Hexagonal Ru3Cu from first principles

The starting structure is that of RhCo3 (P-6m2), with Co replaced by Ru and Rh replaced by Cu.

Quantum ESPRESSO relaxed the cell in PBE, with GBRV 1.5 ultrasoft PBE pseudopotentials, cutoffs of 45 Ry for the orbitals and 360 Ry for the density, and Gaussian smearing of 0.1 eV. A copy was also relaxed with the machine-learned potential PET-OMAD-S.

Computing times, on virtual CPUs of a shared server
Method | k-points | One run
PBE (Quantum ESPRESSO) | 16×16×5 | 84 s on 4 CPUs
PET-OMAD-S | n/a | under 1 s on 1 CPU
One run is the wall time to compute the 4-atom cell from scratch, at fixed geometry with those k-points, plus any analysis of its bands, orbitals and charges, which differs between methods.

The density of states is a broadened average over interpolated bands, and can be 20% or more from the value at the Fermi level itself. The Fermi velocity is from interpolated bands, which at times puts it 10 to 20% too low.

Formation energy (eV/atom): PBE gives 0.110, PET-OMAD-S gives 0.135
Volume per atom (Å³): PBE gives 13.51, PET-OMAD-S gives 13.03
Bulk modulus (GPa): PET-OMAD-S gives 257
Density of states at E_F (states/eV per atom): PBE gives 0.75
Shear modulus (GPa): PET-OMAD-S gives 128
Debye temperature from elasticity (K): PET-OMAD-S gives 467
Highest phonon at Γ (cm⁻¹): PET-OMAD-S gives 282
Mean Fermi velocity (10⁵ m/s): PBE gives 5.0

It has no band gap in PBE, and the states at the Fermi level are mainly Ru d.

At 0 K, PBE in the program VASP finds no imaginary vibration at the zone centre. In PBE it is unstable against its elements.

The crystal is hexagonal (P-6m2). Its primitive cell in POSCAR format:
Ru3Cu
1.0
2.6999 0 0
-1.3499 2.3382 0
0 0 8.5583
Cu Ru
1 3
Direct
0.6667 0.3333 0.5
0.6667 0.3333 0
0.3333 0.6667 0.7551
0.3333 0.6667 0.2449